Relaxed structures: CdGa2Te4

In CdGa2Te4, one Cd atom in 5 was replaced by Li, Cu or In. All runs used one cell of 35 atoms, in which the atoms and the lattice relaxed.

Li substituting for Cd in CdGa2Te4 (I-4), 1 in 5, relaxed in PBE (GPAW):
{"group": "I-4", "cell": {"a": 13.931, "c": 11.947}, "sites": [["Cd", "8g", 0.1005, 0.2994, 0.5001], ["Ga", "2b", 0, 0, 0.5], ["Ga", "2c", 0, 0.5, 0.25], ["Ga", "8g", 0.0993, 0.2999, 0.0026], ["Ga", "8g", 0.1009, 0.8018, 0.7526], ["Li", "2a", 0, 0, 0], ["Te", "8g", 0.0396, 0.6449, 0.8622], ["Te", "8g", 0.0454, 0.1568, 0.1327], ["Te", "8g", 0.0549, 0.1393, 0.6392], ["Te", "8g", 0.0593, 0.6562, 0.3606], ["Te", "8g", 0.2391, 0.2462, 0.8623]]}

Cu substituting for Cd in CdGa2Te4 (I-4), 1 in 5, spin-polarized, relaxed in PBE (GPAW):
{"group": "I-4", "cell": {"a": 13.825, "c": 11.997}, "sites": [["Cd", "8g", 0.0982, 0.3007, 0.4998], ["Cu", "2a", 0, 0, 0], ["Ga", "2b", 0, 0, 0.5], ["Ga", "2c", 0, 0.5, 0.25], ["Ga", "8g", 0.0987, 0.8033, 0.7535], ["Ga", "8g", 0.1005, 0.2969, 0.9997], ["Te", "8g", 0.0385, 0.6444, 0.8616], ["Te", "8g", 0.0431, 0.1486, 0.1245], ["Te", "8g", 0.0573, 0.1389, 0.639], ["Te", "8g", 0.0628, 0.656, 0.3602], ["Te", "8g", 0.2421, 0.2453, 0.8597]]}

In substituting for Cd in CdGa2Te4 (I-4), 1 in 5, relaxed in PBE (GPAW):
{"group": "I-4", "cell": {"a": 14.027, "c": 12.024}, "sites": [["Cd", "8g", 0.0999, 0.2998, 0.5001], ["Ga", "2b", 0, 0, 0.5], ["Ga", "2c", 0, 0.5, 0.25], ["Ga", "8g", 0.0983, 0.7987, 0.7482], ["Ga", "8g", 0.101, 0.302, 0.9987], ["In", "2a", 0, 0, 0], ["Te", "8g", 0.0406, 0.6459, 0.8616], ["Te", "8g", 0.0469, 0.1616, 0.1407], ["Te", "8g", 0.0547, 0.1398, 0.6381], ["Te", "8g", 0.0592, 0.6543, 0.3609], ["Te", "8g", 0.2411, 0.2467, 0.8611]]}
